Relaxed structures: PaC

In PaC, every Pa atom was replaced by Sc, Zr, Hf or Ta. Each began in the structure of PaC, and the atoms and the lattice relaxed within its symmetry.

PaC (Fm-3m), relaxed in PBEsol (VASP):
{"group": "Fm-3m", "cell": {"a": 5.03}, "sites": [["C", "4b", 0, 0, 0.5], ["Pa", "4a", 0, 0, 0]]}

PaC (Fm-3m), relaxed in LDA (our DFT code):
{"group": "Fm-3m", "cell": {"a": 5.002}, "sites": [["C", "4b", 0, 0, 0.5], ["Pa", "4a", 0, 0, 0]]}

PaC (Fm-3m), relaxed in r2SCAN (our DFT code):
{"group": "Fm-3m", "cell": {"a": 5.087}, "sites": [["C", "4b", 0, 0, 0.5], ["Pa", "4a", 0, 0, 0]]}

ScC (Fm-3m), relaxed in LDA (our DFT code):
{"group": "Fm-3m", "cell": {"a": 4.591}, "sites": [["C", "4b", 0, 0, 0.5], ["Sc", "4a", 0, 0, 0]]}

TaC (Fm-3m), held on the lattice of PaC, relaxed in PBEsol (VASP):
{"group": "Fm-3m", "cell": {"a": 5.03}, "sites": [["C", "4b", 0, 0, 0.5], ["Ta", "4a", 0, 0, 0]]}

TaC (Fm-3m), held on the lattice of PaC, relaxed in LDA (our DFT code):
{"group": "Fm-3m", "cell": {"a": 5.002}, "sites": [["C", "4b", 0, 0, 0.5], ["Ta", "4a", 0, 0, 0]]}

TaC (Fm-3m), held on the lattice of PaC, relaxed in r2SCAN (our DFT code):
{"group": "Fm-3m", "cell": {"a": 5.088}, "sites": [["C", "4b", 0, 0, 0.5], ["Ta", "4a", 0, 0, 0]]}
